Relaxed structures: TaRuIrCo

A uniaxial stress strained TaRuIrCo along [100]. Positive strain is tensile. Indices refer to the conventional cell of the ordered crystal (Pmmm). On the tetragonal axes of the simpler crystal in which Co and Ta aren't told apart, [100] is of the type <001>. The atoms and the rest of the lattice relaxed, so that the only stress is the imposed one.

TaRuIrCo (Pmmm), relaxed in LDA (VASP):
{"group": "Pmmm", "cell": {"a": 3.75, "b": 3.75, "c": 3.805}, "sites": [["Co", "1g", 0, 0.5, 0.5], ["Ir", "1d", 0.5, 0, 0.5], ["Ru", "1f", 0.5, 0.5, 0], ["Ta", "1a", 0, 0, 0]]}

TaRuIrCo (Pmmm), -1.6% uniaxial strain along [100], relaxed in r2SCAN (VASP):
{"group": "Pmmm", "cell": {"a": 3.708, "b": 3.828, "c": 3.877}, "sites": [["Co", "1g", 0, 0.5, 0.5], ["Ir", "1d", 0.5, 0, 0.5], ["Ru", "1f", 0.5, 0.5, 0], ["Ta", "1a", 0, 0, 0]]}

TaRuIrCo (Pmmm), -1.6% uniaxial strain along [100], relaxed in PBEsol (GPAW):
{"group": "Pmmm", "cell": {"a": 3.708, "b": 3.799, "c": 3.849}, "sites": [["Co", "1g", 0, 0.5, 0.5], ["Ir", "1d", 0.5, 0, 0.5], ["Ru", "1f", 0.5, 0.5, 0], ["Ta", "1a", 0, 0, 0]]}

TaRuIrCo (Pmmm), -1.6% uniaxial strain along [100], relaxed in LDA (VASP):
{"group": "Pmmm", "cell": {"a": 3.69, "b": 3.774, "c": 3.829}, "sites": [["Co", "1g", 0, 0.5, 0.5], ["Ir", "1d", 0.5, 0, 0.5], ["Ru", "1f", 0.5, 0.5, 0], ["Ta", "1a", 0, 0, 0]]}

TaRuIrCo (Pmmm), -0.8% uniaxial strain along [100], relaxed in r2SCAN (VASP):
{"group": "Pmmm", "cell": {"a": 3.738, "b": 3.815, "c": 3.865}, "sites": [["Co", "1g", 0, 0.5, 0.5], ["Ir", "1d", 0.5, 0, 0.5], ["Ru", "1f", 0.5, 0.5, 0], ["Ta", "1a", 0, 0, 0]]}

TaRuIrCo (Pmmm), -0.8% uniaxial strain along [100], relaxed in PBEsol (GPAW):
{"group": "Pmmm", "cell": {"a": 3.738, "b": 3.787, "c": 3.837}, "sites": [["Co", "1g", 0, 0.5, 0.5], ["Ir", "1d", 0.5, 0, 0.5], ["Ru", "1f", 0.5, 0.5, 0], ["Ta", "1a", 0, 0, 0]]}

TaRuIrCo (Pmmm), -0.8% uniaxial strain along [100], relaxed in LDA (VASP):
{"group": "Pmmm", "cell": {"a": 3.72, "b": 3.762, "c": 3.817}, "sites": [["Co", "1g", 0, 0.5, 0.5], ["Ir", "1d", 0.5, 0, 0.5], ["Ru", "1f", 0.5, 0.5, 0], ["Ta", "1a", 0, 0, 0]]}

TaRuIrCo (Pmmm), +0.8% uniaxial strain along [100], relaxed in r2SCAN (VASP):
{"group": "Pmmm", "cell": {"a": 3.79, "b": 3.799, "c": 3.843}, "sites": [["Co", "1d", 0.5, 0, 0.5], ["Ir", "1g", 0, 0.5, 0.5], ["Ru", "1f", 0.5, 0.5, 0], ["Ta", "1a", 0, 0, 0]]}

TaRuIrCo (Pmmm), +0.8% uniaxial strain along [100], relaxed in PBEsol (GPAW):
{"group": "Pmmm", "cell": {"a": 3.764, "b": 3.799, "c": 3.815}, "sites": [["Co", "1d", 0.5, 0, 0.5], ["Ir", "1g", 0, 0.5, 0.5], ["Ru", "1f", 0.5, 0.5, 0], ["Ta", "1a", 0, 0, 0]]}

TaRuIrCo (Pmmm), +0.8% uniaxial strain along [100], relaxed in LDA (VASP):
{"group": "Pmmm", "cell": {"a": 3.738, "b": 3.78, "c": 3.795}, "sites": [["Co", "1d", 0.5, 0, 0.5], ["Ir", "1g", 0, 0.5, 0.5], ["Ru", "1f", 0.5, 0.5, 0], ["Ta", "1a", 0, 0, 0]]}

TaRuIrCo (Pmmm), +1.6% uniaxial strain along [100], relaxed in r2SCAN (VASP):
{"group": "Pmmm", "cell": {"a": 3.778, "b": 3.829, "c": 3.833}, "sites": [["Co", "1d", 0.5, 0, 0.5], ["Ir", "1g", 0, 0.5, 0.5], ["Ru", "1f", 0.5, 0.5, 0], ["Ta", "1a", 0, 0, 0]]}

TaRuIrCo (Pmmm), +1.6% uniaxial strain along [100], relaxed in PBEsol (GPAW):
{"group": "Pmmm", "cell": {"a": 3.752, "b": 3.805, "c": 3.829}, "sites": [["Co", "1f", 0.5, 0.5, 0], ["Ir", "1g", 0, 0.5, 0.5], ["Ru", "1d", 0.5, 0, 0.5], ["Ta", "1a", 0, 0, 0]]}

TaRuIrCo (Pmmm), +1.6% uniaxial strain along [100], relaxed in LDA (VASP):
{"group": "Pmmm", "cell": {"a": 3.727, "b": 3.785, "c": 3.81}, "sites": [["Co", "1f", 0.5, 0.5, 0], ["Ir", "1g", 0, 0.5, 0.5], ["Ru", "1d", 0.5, 0, 0.5], ["Ta", "1a", 0, 0, 0]]}

TaRuIrCo (Pmmm), +1.6% uniaxial strain along [100], other dimensions held, relaxed in r2SCAN (VASP):
{"group": "Pmmm", "cell": {"a": 3.803, "b": 3.829, "c": 3.854}, "sites": [["Co", "1d", 0.5, 0, 0.5], ["Ir", "1g", 0, 0.5, 0.5], ["Ru", "1f", 0.5, 0.5, 0], ["Ta", "1a", 0, 0, 0]]}

TaRuIrCo (Pmmm), +1.6% uniaxial strain along [100], other dimensions held, relaxed in PBEsol (GPAW):
{"group": "Pmmm", "cell": {"a": 3.775, "b": 3.826, "c": 3.829}, "sites": [["Co", "1f", 0.5, 0.5, 0], ["Ir", "1g", 0, 0.5, 0.5], ["Ru", "1d", 0.5, 0, 0.5], ["Ta", "1a", 0, 0, 0]]}

TaRuIrCo (Pmmm), +1.6% uniaxial strain along [100], other dimensions held, relaxed in LDA (VASP):
{"group": "Pmmm", "cell": {"a": 3.75, "b": 3.805, "c": 3.81}, "sites": [["Co", "1f", 0.5, 0.5, 0], ["Ir", "1g", 0, 0.5, 0.5], ["Ru", "1d", 0.5, 0, 0.5], ["Ta", "1a", 0, 0, 0]]}
